Relaxed structures: SrTa4O11

Hydrostatic pressure was applied to SrTa4O11. The atoms and the lattice relaxed at each pressure.

SrTa4O11 (P6322), relaxed in HSE06 (VASP):
{"group": "P6_322", "cell": {"a": 6.255, "c": 12.342}, "sites": [["O", "4f", "1/3", "2/3", 0.0341], ["O", "6g", 0, 0.2451, 0], ["O", "12i", 0.0625, 0.4347, 0.6541], ["Sr", "2c", "1/3", "2/3", 0.25], ["Ta", "2d", "1/3", "2/3", 0.75], ["Ta", "6g", 0, 0.3568, 0.5]]}

SrTa4O11 (P6322), at 4 GPa, relaxed in HSE06 (VASP):
{"group": "P6_322", "cell": {"a": 6.206, "c": 12.281}, "sites": [["O", "4f", "1/3", "2/3", 0.0353], ["O", "6g", 0, 0.2477, 0], ["O", "12i", 0.0617, 0.431, 0.6548], ["Sr", "2c", "1/3", "2/3", 0.25], ["Ta", "2d", "1/3", "2/3", 0.75], ["Ta", "6g", 0, 0.3586, 0.5]]}

SrTa4O11 (P6322), at 4 GPa, relaxed in PBEsol (Quantum ESPRESSO):
{"group": "P6_322", "cell": {"a": 6.191, "c": 12.302}, "sites": [["O", "4f", "1/3", "2/3", 0.037], ["O", "6g", 0, 0.25, 0], ["O", "12i", 0.0608, 0.4289, 0.6553], ["Sr", "2c", "1/3", "2/3", 0.25], ["Ta", "2d", "1/3", "2/3", 0.75], ["Ta", "6g", 0, 0.3614, 0.5]]}

SrTa4O11 (P6322), at 4 GPa, relaxed in r2SCAN (VASP):
{"group": "P6_322", "cell": {"a": 6.225, "c": 12.312}, "sites": [["O", "4f", "1/3", "2/3", 0.0354], ["O", "6g", 0, 0.2474, 0], ["O", "12i", 0.0617, 0.4302, 0.655], ["Sr", "2c", "1/3", "2/3", 0.25], ["Ta", "2d", "1/3", "2/3", 0.75], ["Ta", "6g", 0, 0.3583, 0.5]]}

SrTa4O11 (P6322), at 8 GPa, relaxed in HSE06 (VASP):
{"group": "P6_322", "cell": {"a": 6.161, "c": 12.22}, "sites": [["O", "4f", "1/3", "2/3", 0.0368], ["O", "6g", 0, 0.2503, 0], ["O", "12i", 0.0611, 0.4267, 0.6556], ["Sr", "2c", "1/3", "2/3", 0.25], ["Ta", "2d", "1/3", "2/3", 0.75], ["Ta", "6g", 0, 0.3603, 0.5]]}

SrTa4O11 (P6322), at 8 GPa, relaxed in PBEsol (Quantum ESPRESSO):
{"group": "P6_322", "cell": {"a": 6.143, "c": 12.23}, "sites": [["O", "4f", "1/3", "2/3", 0.039], ["O", "6g", 0, 0.2527, 0], ["O", "12i", 0.0603, 0.4234, 0.6562], ["Sr", "2c", "1/3", "2/3", 0.25], ["Ta", "2d", "1/3", "2/3", 0.75], ["Ta", "6g", 0, 0.3632, 0.5]]}

SrTa4O11 (P6322), at 8 GPa, relaxed in r2SCAN (VASP):
{"group": "P6_322", "cell": {"a": 6.18, "c": 12.247}, "sites": [["O", "4f", "1/3", "2/3", 0.0369], ["O", "6g", 0, 0.2499, 0], ["O", "12i", 0.0611, 0.4258, 0.6558], ["Sr", "2c", "1/3", "2/3", 0.25], ["Ta", "2d", "1/3", "2/3", 0.75], ["Ta", "6g", 0, 0.3599, 0.5]]}

SrTa4O11 (P6322), at 12 GPa, relaxed in HSE06 (VASP):
{"group": "P6_322", "cell": {"a": 6.118, "c": 12.156}, "sites": [["O", "4f", "1/3", "2/3", 0.0385], ["O", "6g", 0, 0.2528, 0], ["O", "12i", 0.0608, 0.422, 0.6563], ["Sr", "2c", "1/3", "2/3", 0.25], ["Ta", "2d", "1/3", "2/3", 0.75], ["Ta", "6g", 0, 0.3619, 0.5]]}

SrTa4O11 (P6322), at 12 GPa, relaxed in PBEsol (Quantum ESPRESSO):
{"group": "P6_322", "cell": {"a": 6.098, "c": 12.156}, "sites": [["O", "4f", "1/3", "2/3", 0.0412], ["O", "6g", 0, 0.2554, 0], ["O", "12i", 0.0601, 0.4175, 0.6571], ["Sr", "2c", "1/3", "2/3", 0.25], ["Ta", "2d", "1/3", "2/3", 0.75], ["Ta", "6g", 0, 0.3648, 0.5]]}

SrTa4O11 (P6322), at 12 GPa, relaxed in r2SCAN (VASP):
{"group": "P6_322", "cell": {"a": 6.136, "c": 12.181}, "sites": [["O", "4f", "1/3", "2/3", 0.0385], ["O", "6g", 0, 0.2523, 0], ["O", "12i", 0.0608, 0.4209, 0.6565], ["Sr", "2c", "1/3", "2/3", 0.25], ["Ta", "2d", "1/3", "2/3", 0.75], ["Ta", "6g", 0, 0.3615, 0.5]]}

SrTa4O11 (P6322), at 16 GPa, relaxed in HSE06 (VASP):
{"group": "P6_322", "cell": {"a": 6.078, "c": 12.092}, "sites": [["O", "4f", "1/3", "2/3", 0.0402], ["O", "6g", 0, 0.2552, 0], ["O", "12i", 0.0606, 0.4171, 0.6571], ["Sr", "2c", "1/3", "2/3", 0.25], ["Ta", "2d", "1/3", "2/3", 0.75], ["Ta", "6g", 0, 0.3634, 0.5]]}

SrTa4O11 (P6322), at 16 GPa, relaxed in PBEsol (Quantum ESPRESSO):
{"group": "P6_322", "cell": {"a": 6.056, "c": 12.081}, "sites": [["O", "4f", "1/3", "2/3", 0.0433], ["O", "6g", 0, 0.2578, 0], ["O", "12i", 0.0599, 0.4118, 0.658], ["Sr", "2c", "1/3", "2/3", 0.25], ["Ta", "2d", "1/3", "2/3", 0.75], ["Ta", "6g", 0, 0.3663, 0.5]]}

SrTa4O11 (P6322), at 16 GPa, relaxed in r2SCAN (VASP):
{"group": "P6_322", "cell": {"a": 6.095, "c": 12.114}, "sites": [["O", "4f", "1/3", "2/3", 0.0403], ["O", "6g", 0, 0.2546, 0], ["O", "12i", 0.0605, 0.4159, 0.6573], ["Sr", "2c", "1/3", "2/3", 0.25], ["Ta", "2d", "1/3", "2/3", 0.75], ["Ta", "6g", 0, 0.3629, 0.5]]}
